Crystal record: Ir3RhPt2 (P3m1)

This crystal was built from Ru3RhPt2 (P3m1; itself made from Ru by substitution) by replacing Ru by Ir.

How was it computed?
Structure relaxed by r2SCAN in our DFT code. Relaxed separately: the hybrid HSE06 (our DFT code), the machine-learned potential MACE-MPA-0 and the hybrid HISS (our DFT code).

Computing times, on virtual CPUs of a shared AMD EPYC server
Method | k-points | One run
r2SCAN (our DFT code) | 16×16×3 | 96 s on 1 CPU
r2SCAN (VASP) | 16×16×3 | not given
rMS-RPBEl (VASP) | 16×16×3 | not given
r2SCAN (our DFT code, second run) | 16×16×3 | 60 s on 1 CPU
HSE06 (our DFT code) | 13×13×3 | 68 s on 6 CPUs
HISS (our DFT code) | 13×13×3 | 84 s on 6 CPUs
MACE-MPA-0 | n/a | under 1 s on 1 CPU
PBEsol+DMFT (w2dynamics) | 20×20×4 | not given
One run is the wall time to compute the 6-atom cell from scratch, at fixed geometry with those k-points, plus any analysis of its bands, orbitals and charges, which differs between methods. DMFT's k-points and times are for primitive cells, which can have fewer atoms, and one run covers its bands and all the iterations of its loop.

HSE06 tends to make a metal's bands too wide and its moments too large, so a GGA is often nearer to measurement. HISS tends to make a metal's bands too wide and its moments too large, so a GGA is often nearer to measurement. HISS is a doubly range-separated hybrid on PBE, with exact exchange only at middle range. The density of states is a broadened average over interpolated bands, and can be 20% or more from the value at the Fermi level itself.

Where are the atoms?
The crystal is trigonal (P3m1). Its primitive cell in fractional coordinates:
a, b, c = 2.733, 2.733, 13.521 Å; α, β, γ = 90°, 90°, 120°
Ir 0.6667 0.3333 0.0823
Ir 0.6667 0.3333 0.7585
Ir 0 0 0.919
Rh 0 0 0.2414
Pt 0.6667 0.3333 0.4105
Pt 0 0 0.5883

What is known of its stability?
At 0 K, MACE-MPA-0 finds almost no stiffness against one strain. In r2SCAN it is unstable against its elements.

What does the calculation predict?
Property | Method and value
Formation energy (eV/atom) | r2SCAN gives 0.085, HSE06 gives 0.115, MACE-MPA-0 gives 0.056
Volume per atom (Å³) | r2SCAN gives 14.57, HSE06 gives 14.38, MACE-MPA-0 gives 14.81, HISS gives 14.26
Density of states at E_F (states/eV per atom) | r2SCAN gives 1.55, HSE06 gives 1.26, HISS gives 1.01

It has no band gap in r2SCAN, and the states at the Fermi level are mainly Ir d, Pt d and Rh d. It has none in HSE06 or HISS either. Dynamical mean-field theory (PBEsol+DMFT in w2dynamics; U = 4.5 eV and J = 0.67 eV on Rh d) describes the paramagnet at 600 K. Such results depend on U and J. The paramagnet is a Fermi liquid. It has a mass enhancement of 1.1 and no large unscreened d moment.